Cubic Hf4Zr4MoW3Ir4 from first principles

This crystal was derived from HfZrMoIr (F-43m) by replacing 75% of the Mo by W in an ordered pattern.

Structure relaxed by r2SCAN in our DFT code. Relaxed separately: the hybrid HSE06 (our DFT code), PBEsol (VASP) and the machine-learned potential PET-MAD-S 1.6.

Computing times, on virtual CPUs of a shared AMD EPYC server
Method | k-points | One run
r2SCAN (our DFT code) | 5×5×5 | 77 s on 1 CPU
r2SCAN (VASP) | 5×5×5 | not given
PBEsol (VASP) | 5×5×5 | not given
r2SCAN+SOC (our DFT code) | 5×5×5 | 82 s on 4 CPUs
r2SCAN-L (VASP) | 5×5×5 | not given
HSE06 (our DFT code) | 5×5×5 | 75 s on 12 CPUs
PET-MAD-S 1.6 | n/a | under 1 s on 1 CPU
PBEsol+DMFT (w2dynamics) | 6×6×6 | not given
One run is the wall time to compute the 16-atom cell from scratch, at fixed geometry with those k-points, plus any analysis of its bands, orbitals and charges, which differs between methods. DMFT's k-points and times are for primitive cells, which can have fewer atoms, and one run covers its bands and all the iterations of its loop.

HSE06 tends to make a metal's bands too wide and its moments too large, so a GGA is often nearer to measurement. The density of states is a broadened average over interpolated bands, and can be 20% or more from the value at the Fermi level itself.

data_Hf4Zr4MoW3Ir4
_symmetry_space_group_name_H-M 'P-43m'
_symmetry_Int_Tables_number 215
_cell_length_a 6.574
_cell_length_b 6.574
_cell_length_c 6.574
_cell_angle_alpha 90
_cell_angle_beta 90
_cell_angle_gamma 90
loop_
_atom_site_label
_atom_site_fract_x
_atom_site_fract_y
_atom_site_fract_z
Zr1 0.2494 0.2494 0.2494
W1 0 0.5 0.5
Mo1 0 0 0
Hf1 0.2498 0.2498 0.7502
Ir1 0 0 0.5
Ir2 0.5 0.5 0.5

At 0 K, PET-MAD-S 1.6 finds no imaginary vibration at the zone centre.

Property | Method and value
Formation energy (eV/atom) | r2SCAN gives −0.465, HSE06 gives −0.482, PBEsol gives −0.450, PET-MAD-S 1.6 gives −0.449
Volume per atom (Å³) | r2SCAN gives 17.75, HSE06 gives 17.65, PBEsol gives 17.33, PET-MAD-S 1.6 gives 17.86
Bulk modulus (GPa) | PET-MAD-S 1.6 gives 161
Density of states within 0.4 eV of E_F (states/eV per atom) | r2SCAN gives 0.79, HSE06 gives 0.69, PBEsol gives 0.78

It has no band gap in r2SCAN. It has none in HSE06 either. Dynamical mean-field theory (PBEsol+DMFT in w2dynamics; U = 3.2 eV and J = 0.53 eV on Mo d) describes the paramagnet at 600 K. Such results depend on U and J. The paramagnet is a Fermi liquid. It has a mass enhancement of 1.0 and no large unscreened d moment.